Crystal record: Be2Zn3STe4 (R3m)

Be2Zn3STe4 was built from Mg2Zn3STe4 (R3m; itself made from ZnTe by substitution) by replacing Mg by Be.

Method
We optimised the atoms and lattice with plane-wave r2SCAN, keeping the symmetry. We then ran the hybrid HSE06 and r2SCAN+SOC on the result. For comparison we relaxed it with PBEsol.

Computing times, on virtual CPUs of a shared Intel Xeon server
Method | k-points | One run
r2SCAN | 6×6×6 | 2.4 min on 2 CPUs
PBEsol | 6×6×6 | 1.7 min on 1 CPU
r2SCAN+SOC | 6×6×6 | 7.7 min on 2 CPUs
HSE06 | 4×4×4 | 5.4 min on 2 CPUs
One run is the wall time to compute the 10-atom cell from scratch, at fixed geometry with those k-points, plus any analysis of its bands, orbitals and charges, which differs between methods. Semilocal runs correct the energies, forces and stresses of HSE06 for a coarse k-mesh, and a single run's time leaves them out.

A machine-learned potential finds that this structure, once disturbed, distorts and gains at least 43 meV per atom. The formation energy's elemental references include the S8 molecule. The HSE06 k-mesh is coarse, which can put its gap about 0.05 eV off.

Structure
The crystal is trigonal (R3m). Its primitive cell in extended XYZ format, in Å:
10
Lattice="0.4985 -3.5283 -2.0573 0 0 -4.1146 16.4387 3.5221 2.0573" pbc="T T T"
Be 14.62 2.065 0
Be 12.335 -0.656 -4.115
S 14.399 -0.365 -4.115
Zn 8.765 0.039 -2.057
Zn 5.001 0.707 0
Zn 1.74 -2.153 -4.115
Te 11.357 0.405 -2.057
Te 7.587 1.072 0
Te 4.325 -1.788 -4.115
Te 0.572 -1.119 -2.057

Zn has 4 Te at 2.58 to 2.62 Å.

Stability
At 0 K, r2SCAN finds no imaginary vibration at the zone centre.

Properties
Property | Method and value
Band gap (eV) | r2SCAN gives 1.47, HSE06 gives 1.87, PBEsol gives 0.96, r2SCAN+SOC gives 1.19
Formation energy (eV/atom) | r2SCAN gives −0.536, PBEsol gives −0.396
Volume per atom (Å³) | r2SCAN gives 24.59, PBEsol gives 23.99
Mean static permittivity | r2SCAN gives 14.5
Bulk modulus (GPa) | PBEsol gives 57
Harmonic-mean electron mass (m_e) | r2SCAN gives 0.234, HSE06 gives 0.240, PBEsol gives 0.191

In r2SCAN the gap is direct; the valence edge is mainly Te p.